Relaxed structures: SrYAuS3

In SrYAuS3, every Y atom was replaced by Al, La or Lu. Each began in the structure of SrYAuS3, and the atoms and the lattice relaxed within its symmetry.

SrYAuS3 (Cmcm), relaxed in HSE06:
{"group": "Cmcm", "cell": {"a": 4.009, "b": 13.263, "c": 10.314}, "sites": [["Au", "4c", 0, 0.4672, 0.25], ["S", "4c", 0, 0.087, 0.25], ["S", "8f", 0, 0.3607, 0.0549], ["Sr", "4c", 0, 0.2481, 0.75], ["Y", "4a", 0, 0, 0]]}

SrYAuS3 (Cmcm), relaxed in r2SCAN+SOC:
{"group": "Cmcm", "cell": {"a": 4.008, "b": 13.268, "c": 10.301}, "sites": [["Au", "4c", 0, 0.4662, 0.25], ["S", "4c", 0, 0.0865, 0.25], ["S", "8f", 0, 0.3598, 0.055], ["Sr", "4c", 0, 0.2481, 0.75], ["Y", "4a", 0, 0, 0]]}

SrAlAuS3 (Cmcm), unstable to distortion according to a learned potential, relaxed in PBEsol:
{"group": "Cmcm", "cell": {"a": 3.716, "b": 13.899, "c": 9.934}, "sites": [["Al", "4a", 0, 0, 0], ["Au", "4c", 0, 0.3798, 0.25], ["S", "4c", 0, 0.0425, 0.25], ["S", "8f", 0, 0.3836, 0.0194], ["Sr", "4c", 0, 0.299, 0.75]]}

SrAlAuS3 (Cmcm), unstable to distortion according to a learned potential, relaxed in r2SCAN:
{"group": "Cmcm", "cell": {"a": 3.751, "b": 14.128, "c": 9.996}, "sites": [["Al", "4a", 0, 0, 0], ["Au", "4c", 0, 0.3757, 0.25], ["S", "4c", 0, 0.0425, 0.25], ["S", "8f", 0, 0.3851, 0.0207], ["Sr", "4c", 0, 0.3017, 0.75]]}

SrAlAuS3 (Cmcm), unstable to distortion according to a learned potential, relaxed in r2SCAN+SOC:
{"group": "Cmcm", "cell": {"a": 3.75, "b": 14.117, "c": 9.988}, "sites": [["Al", "4a", 0, 0, 0], ["Au", "4c", 0, 0.3761, 0.25], ["S", "4c", 0, 0.0425, 0.25], ["S", "8f", 0, 0.3851, 0.0209], ["Sr", "4c", 0, 0.3011, 0.75]]}

SrLaAuS3 (Cmcm), relaxed in PBEsol:
{"group": "Cmcm", "cell": {"a": 4.075, "b": 13.102, "c": 10.63}, "sites": [["Au", "4c", 0, 0.4725, 0.25], ["La", "4a", 0, 0, 0], ["S", "4c", 0, 0.0887, 0.25], ["S", "8f", 0, 0.3541, 0.0688], ["Sr", "4c", 0, 0.2477, 0.75]]}

SrLaAuS3 (Cmcm), relaxed in r2SCAN:
{"group": "Cmcm", "cell": {"a": 4.126, "b": 13.344, "c": 10.776}, "sites": [["Au", "4c", 0, 0.4719, 0.25], ["La", "4a", 0, 0, 0], ["S", "4c", 0, 0.0893, 0.25], ["S", "8f", 0, 0.3558, 0.069], ["Sr", "4c", 0, 0.2473, 0.75]]}

SrLaAuS3 (Cmcm), relaxed in r2SCAN+SOC:
{"group": "Cmcm", "cell": {"a": 4.12, "b": 13.333, "c": 10.773}, "sites": [["Au", "4c", 0, 0.4722, 0.25], ["La", "4a", 0, 0, 0], ["S", "4c", 0, 0.0888, 0.25], ["S", "8f", 0, 0.3557, 0.0697], ["Sr", "4c", 0, 0.2472, 0.75]]}

SrLuAuS3 (Cmcm), relaxed in PBEsol:
{"group": "Cmcm", "cell": {"a": 3.924, "b": 13.049, "c": 10.027}, "sites": [["Au", "4c", 0, 0.4651, 0.25], ["Lu", "4a", 0, 0, 0], ["S", "4c", 0, 0.0861, 0.25], ["S", "8f", 0, 0.3599, 0.0491], ["Sr", "4c", 0, 0.2478, 0.75]]}

SrLuAuS3 (Cmcm), relaxed in r2SCAN+SOC:
{"group": "Cmcm", "cell": {"a": 3.965, "b": 13.207, "c": 10.176}, "sites": [["Au", "4c", 0, 0.4605, 0.25], ["Lu", "4a", 0, 0, 0], ["S", "4c", 0, 0.0838, 0.25], ["S", "8f", 0, 0.3618, 0.0481], ["Sr", "4c", 0, 0.2495, 0.75]]}

SrLaAuS3 (Cmcm), held on the lattice of SrYAuS3, relaxed in HSE06:
{"group": "Cmcm", "cell": {"a": 4.009, "b": 13.263, "c": 10.315}, "sites": [["Au", "4c", 0, 0.4705, 0.25], ["La", "4a", 0, 0, 0], ["S", "4c", 0, 0.0903, 0.25], ["S", "8f", 0, 0.3522, 0.065], ["Sr", "4c", 0, 0.2489, 0.75]]}

SrLaAuS3 (Cmcm), held on the lattice of SrYAuS3, relaxed in PBEsol:
{"group": "Cmcm", "cell": {"a": 3.964, "b": 13.086, "c": 10.154}, "sites": [["Au", "4c", 0, 0.4699, 0.25], ["La", "4a", 0, 0, 0], ["S", "4c", 0, 0.0903, 0.25], ["S", "8f", 0, 0.3496, 0.0641], ["Sr", "4c", 0, 0.2495, 0.75]]}

SrLaAuS3 (Cmcm), held on the lattice of SrYAuS3, relaxed in r2SCAN:
{"group": "Cmcm", "cell": {"a": 4.013, "b": 13.274, "c": 10.31}, "sites": [["Au", "4c", 0, 0.4694, 0.25], ["La", "4a", 0, 0, 0], ["S", "4c", 0, 0.0903, 0.25], ["S", "8f", 0, 0.3511, 0.0645], ["Sr", "4c", 0, 0.2492, 0.75]]}

SrLaAuS3 (Cmcm), held on the lattice of SrYAuS3, relaxed in r2SCAN+SOC:
{"group": "Cmcm", "cell": {"a": 4.008, "b": 13.268, "c": 10.301}, "sites": [["Au", "4c", 0, 0.4695, 0.25], ["La", "4a", 0, 0, 0], ["S", "4c", 0, 0.0899, 0.25], ["S", "8f", 0, 0.3511, 0.0651], ["Sr", "4c", 0, 0.2492, 0.75]]}
